Trigonal Ta2ZrTiN4 from first principles

Ta2ZrTiN4 was derived from Hf2ZrTiN4 (P3m1; itself made from HfN by substitution) by replacing Hf by Ta.

Our DFT code relaxed the cell in r2SCAN, with our DFT code's soft PAW datasets, plane waves to 500 eV, Gaussian smearing of 0.1 eV. A copy was also relaxed with PBEsol (our DFT code).

Computing times, on virtual CPUs of a shared Intel Xeon server
Method | k-points | One run
r2SCAN (our DFT code) | 15×15×4 | 2 min on 1 CPU
PBEsol (our DFT code) | 15×15×4 | 68 s on 1 CPU
SCAN (VASP) | 15×15×4 | not given
HSE06 (our DFT code) | 12×12×3 | 1.8 min on 4 CPUs
HSEsol (our DFT code) | 12×12×3 | 2.1 min on 4 CPUs
PBEsol+DMFT (w2dynamics) | 18×18×4 | not given
One run is the wall time to compute the 8-atom cell from scratch, at fixed geometry with those k-points, plus any analysis of its bands, orbitals and charges, which differs between methods. DMFT's k-points and times are for primitive cells, which can have fewer atoms, and one run covers its bands and all the iterations of its loop.

The resistivity is only the part that phonons cause in a perfect, ordered crystal, by the Boltzmann equation with harmonic phonons and no thermal expansion. In tests, half of 74 compounds measured 1.1 to 2 times r2SCAN's value, or 1.2 to 2.1 times PBEsol's, in part from their defects. A quarter measured more, carbides often several times as much, and a few about a third less than was computed. Spin-orbit coupling is left out, and can matter with Ta: in tests with Ta, W, Re, Ir and Pt, leaving it out put the resistivity 4 to 36% low. The mean over directions is the inverse of the mean conductivity, and is near a polycrystal's value.

The crystal is trigonal (P3m1). Its primitive cell in fractional coordinates:
a, b, c = 3.002, 3.002, 10.927 Å; α, β, γ = 90°, 90°, 120°
N 0.3333 0.6667 0.0048
N 0.3333 0.6667 0.2533
N 0.3333 0.6667 0.502
N 0.3333 0.6667 0.7385
Ti 0.6667 0.3333 0.6275
Zr 0 0 0.8672
Ta 0 0 0.3816
Ta 0.6667 0.3333 0.1251

At 0 K, r2SCAN finds no imaginary vibration in a supercell of 400 atoms.

Method | Formation energy (eV/atom) | Volume per atom (Å³) | Resistivity from phonons at 300 K (mean over directions), in μΩ cm | Bulk modulus (GPa)
r2SCAN | −1.538 | 10.66 | 70.0 | n/a
PBEsol | −1.546 | 10.47 | 46.1 | 315

It has no band gap in r2SCAN, and the states at the Fermi level are mainly Ti d and Ta d. It has none in HSE06 or HSEsol either. Dynamical mean-field theory (PBEsol+DMFT in w2dynamics; U = 4.6 eV and J = 0.57 eV on Ti d; a static U of 6 eV on N p) describes the paramagnet at 600 K. Such results depend on U and J, and some true Mott insulators stay metals. The paramagnet is a Fermi liquid. It has a mass enhancement of 1.1 and no large unscreened d moment.